Computed properties of Cs2AsPS6 (Imm2)

This crystal was built from CsPS3 (Immm) by replacing 50% of the P by As in an ordered pattern.

Structure relaxed by HSE06 in the program VASP. Relaxed separately: r2SCAN (VASP) and the machine-learned potential PET-MAD-S 1.6.

Computing times, on virtual CPUs of a shared Intel Xeon server
Method | k-points | One run
HSE06 (VASP) | 2×2×2 | 6.2 min on 1 CPU
r2SCAN (VASP) | 5×5×5 | 3.6 min on 2 CPUs
MS2 (VASP) | 5×5×5 | 4 min on 2 CPUs
MS1 (VASP) | 5×5×5 | 3.4 min on 2 CPUs
DSH (VASP) | 3×3×3 | 93 s on 16 CPUs
PET-MAD-S 1.6 | n/a | under 1 s on 1 CPU
One run is the wall time to compute the 10-atom cell from scratch, at fixed geometry with those k-points, plus any analysis of its bands, orbitals and charges, which differs between methods. One run of DSH (VASP) leaves out the run for its permittivity. Semilocal runs correct the energies, forces and stresses of HSE06 (VASP) for a coarse k-mesh, and a single run's time leaves them out.

The formation energy's elemental references include orthorhombic P and the S8 molecule. The HSE06 k-mesh is coarse, which can put its gap about 0.1 eV off.

The crystal is orthorhombic (Imm2). Its primitive cell in extended XYZ format, in Å:
10
Lattice="-3.6834 4.6678 4.901 3.6834 -4.6678 4.901 3.6834 4.6678 -4.901" pbc="T T T"
As 0 0 3.377
P 0 0 6.423
S 0 1.584 4.986
S 3.683 3.084 0.085
S 1.796 0 2.315
S 1.997 4.668 2.53
S 5.57 0 2.315
S 1.686 0 7.431
Cs 3.683 -2.263 4.873
Cs 3.683 2.263 4.873

Band gap (eV): HSE06 gives 2.70, r2SCAN gives 1.76
Formation energy (eV/atom): HSE06 gives −0.679, r2SCAN gives −0.751, PET-MAD-S 1.6 gives −0.766
Volume per atom (Å³): HSE06 gives 33.71, r2SCAN gives 32.00, PET-MAD-S 1.6 gives 31.64
Bulk modulus (GPa): HSE06 gives 7, r2SCAN gives 9, PET-MAD-S 1.6 gives 10
Harmonic-mean electron mass (m_e): r2SCAN gives 1.029

In HSE06 the gap is nearly direct; the conduction edge is mainly S p and As s. The hybrid DSH in the program VASP disagrees on the band gap, giving 3.99 eV. Local-orbital WC in the program SIESTA disagrees on the volume per atom, giving 28.35 Å³.

At 0 K, PBEsol in the program GPAW finds no imaginary vibration at the zone centre.